Relaxed structures: NiCu3

Films of NiCu3 with (11-20) faces were cut to different thicknesses. Each has the bulk's composition, and bare surfaces. The in-plane lattice was held at the bulk's, and all atoms relaxed.

NiCu3 (P-6m2), spin-polarized, relaxed in PBEsol:
{"group": "P-6m2", "cell": {"a": 2.487, "c": 8.238}, "sites": [["Cu", "1b", 0, 0, 0.5], ["Cu", "2h", "1/3", "2/3", 0.2467], ["Ni", "1a", 0, 0, 0]]}

The (11-20) surface of NiCu3 (P-6m2), 3.7 Å film, spin-polarized, relaxed in PBEsol:
12
Lattice="8.2376 0 0 0 4.3081 0 0 0 15.4903" pbc="T T F"
Cu 2.036 0.736 6.545
Cu 6.201 0.736 6.545
Cu 4.119 2.149 6.542
Ni 0 2.115 6.628
Cu 4.119 0.003 7.745
Cu 2.065 2.902 7.745
Cu 6.173 2.902 7.745
Ni 0 4.261 7.745
Cu 2.036 0.736 8.945
Cu 6.201 0.736 8.945
Ni 0 2.115 8.862
Cu 4.119 2.149 8.948

The (11-20) surface of NiCu3 (P-6m2), 5.0 Å film, spin-polarized, relaxed in PBEsol:
16
Lattice="8.2376 0 0 0 4.3081 0 0 0 16.7355" pbc="T T F"
Cu 2.027 0.742 6.571
Cu 6.211 0.742 6.571
Cu 4.119 2.136 6.572
Ni 0 2.111 6.663
Cu 4.119 0.004 7.683
Cu 2.053 2.892 7.686
Cu 6.185 2.892 7.686
Ni 0 4.278 7.728
Cu 2.053 0.738 9.049
Cu 6.185 0.738 9.049
Ni 0 2.124 9.008
Cu 4.119 2.158 9.053
Ni 0 4.265 10.072
Cu 2.027 2.896 10.164
Cu 6.211 2.896 10.164
Cu 4.119 4.29 10.164

The (11-20) surface of NiCu3 (P-6m2), 6.2 Å film, spin-polarized, relaxed in PBEsol:
20
Lattice="8.2376 0 0 0 4.3081 0 0 0 17.9807" pbc="T T F"
Cu 4.119 2.139 6.546
Cu 2.025 0.737 6.552
Cu 6.212 0.737 6.552
Ni 0 2.109 6.678
Cu 4.119 0.01 7.695
Cu 2.056 2.889 7.7
Cu 6.182 2.889 7.7
Ni 0 4.276 7.738
Cu 2.039 0.711 8.99
Cu 6.199 0.711 8.99
Ni 0 2.158 8.99
Cu 4.119 2.184 8.99
Ni 0 4.276 10.243
Cu 4.119 0.01 10.285
Cu 2.056 2.889 10.281
Cu 6.182 2.889 10.281
Ni 0 2.109 11.303
Cu 2.025 0.737 11.429
Cu 6.212 0.737 11.429
Cu 4.119 2.139 11.435

The (11-20) surface of NiCu3 (P-6m2), 7.5 Å film, spin-polarized, relaxed in PBEsol:
24
Lattice="8.2376 0 0 0 4.3081 0 0 0 19.2258" pbc="T T F"
Cu 2.02 0.74 6.563
Cu 6.217 0.74 6.563
Cu 4.119 2.133 6.554
Ni 0 2.102 6.685
Cu 4.119 0.004 7.691
Cu 2.057 2.894 7.695
Cu 6.181 2.894 7.695
Ni 0 4.266 7.761
Cu 2.04 0.716 9.004
Cu 6.198 0.716 9.004
Ni 0 2.148 9.004
Cu 4.119 2.187 8.997
Cu 4.119 0.033 10.229
Cu 2.04 2.87 10.222
Cu 6.198 2.87 10.222
Ni 0 4.302 10.222
Cu 2.057 0.74 11.531
Cu 6.181 0.74 11.531
Ni 0 2.112 11.465
Cu 4.119 2.158 11.534
Ni 0 4.256 12.541
Cu 2.02 2.894 12.663
Cu 6.217 2.894 12.663
Cu 4.119 4.287 12.671
